Relaxed structures: ZrNCl

In a sheet of ZrNCl, one Cl atom in 8 was replaced by S, Se or Br. All runs used one cell of 24 atoms, in which the atoms and the in-plane lattice relaxed.

A sheet of ZrNCl, relaxed in PBEsol (Quantum ESPRESSO):
24
Lattice="7.0185 4.1131 0 -7.0185 4.1131 0 0 0 18.5097" pbc="T T F"
Cl -1.755 2.057 6.45
Cl 1.755 2.057 6.45
Cl -1.755 6.17 6.45
Cl 1.755 6.17 6.45
Zr -3.509 2.057 8.366
Zr 0 2.057 8.366
Zr 3.509 2.057 8.366
Zr 0 6.17 8.366
N 0 0 8.938
N -3.509 4.113 8.938
N 0 4.113 8.938
N 3.509 4.113 8.938
N -1.755 2.057 9.572
N 1.755 2.057 9.572
N -1.755 6.17 9.572
N 1.755 6.17 9.572
Zr -5.264 4.113 10.144
Zr -1.755 4.113 10.144
Zr 1.755 4.113 10.144
Zr 5.264 4.113 10.144
Cl 0 0 12.059
Cl -3.509 4.113 12.059
Cl 0 4.113 12.059
Cl 3.509 4.113 12.059

S substituting for Cl in a sheet of ZrNCl, 1 in 8, spin-polarized, relaxed in PBEsol (Quantum ESPRESSO):
24
Lattice="7.0198 4.1065 0 -7.0198 4.1065 0 0 0 18.5097" pbc="T T F"
Cl -1.757 2.05 6.447
Cl 1.757 2.05 6.447
Cl -1.757 6.163 6.447
Cl 1.757 6.163 6.447
Zr -3.51 2.053 8.363
Zr 0 2.056 8.357
Zr 3.51 2.053 8.363
Zr 0 6.158 8.357
N 0 0 8.911
N -3.497 4.107 8.93
N 0 4.107 8.932
N 3.497 4.107 8.93
N -1.75 2.049 9.57
N 1.75 2.049 9.57
N -1.75 6.164 9.57
N 1.75 6.164 9.57
Zr -1.765 4.107 10.145
Zr 1.765 4.107 10.145
Zr -5.296 4.107 10.168
Zr 5.296 4.107 10.168
S 0 0 12.104
Cl -3.482 4.107 12.056
Cl 0 4.107 12.058
Cl 3.482 4.107 12.056

Se substituting for Cl in a sheet of ZrNCl, 1 in 8, spin-polarized, relaxed in PBEsol (Quantum ESPRESSO):
24
Lattice="7.0383 4.1082 0 -7.0383 4.1082 0 0 0 18.5097" pbc="T T F"
Cl -1.757 2.044 6.445
Cl 1.757 2.044 6.445
Cl -1.757 6.172 6.445
Cl 1.757 6.172 6.445
Zr -3.519 2.054 8.354
Zr 0 2.053 8.36
Zr 3.519 2.054 8.354
Zr 0 6.163 8.36
N 0 0 8.934
N -3.506 4.108 8.919
N 0 4.108 8.925
N 3.506 4.108 8.919
N -1.759 2.051 9.562
N 1.759 2.051 9.562
N -1.759 6.166 9.562
N 1.759 6.166 9.562
Zr -5.287 4.108 10.149
Zr -1.767 4.108 10.131
Zr 1.767 4.108 10.131
Zr 5.287 4.108 10.149
Cl -3.476 4.108 12.044
Cl 0 4.108 12.05
Cl 3.476 4.108 12.044
Se 0 0 12.265

Br substituting for Cl in a sheet of ZrNCl, 1 in 8, relaxed in PBEsol (Quantum ESPRESSO):
24
Lattice="7.0357 4.1114 0 -7.0357 4.1114 0 0 0 18.5097" pbc="T T F"
Cl -1.755 2.046 6.446
Cl 1.755 2.046 6.446
Cl -1.755 6.177 6.446
Cl 1.755 6.177 6.446
Zr -3.518 2.056 8.354
Zr 0 2.051 8.365
Zr 3.518 2.056 8.354
Zr 0 6.172 8.365
N -3.516 4.111 8.927
N 0 4.111 8.928
N 3.516 4.111 8.927
N 0 0 8.958
N -1.762 2.055 9.561
N 1.762 2.055 9.561
N -1.762 6.168 9.561
N 1.762 6.168 9.561
Zr -5.263 4.111 10.138
Zr -1.757 4.111 10.132
Zr 1.757 4.111 10.132
Zr 5.263 4.111 10.138
Cl -3.495 4.111 12.048
Cl 0 4.111 12.045
Cl 3.495 4.111 12.048
Br 0 0 12.229
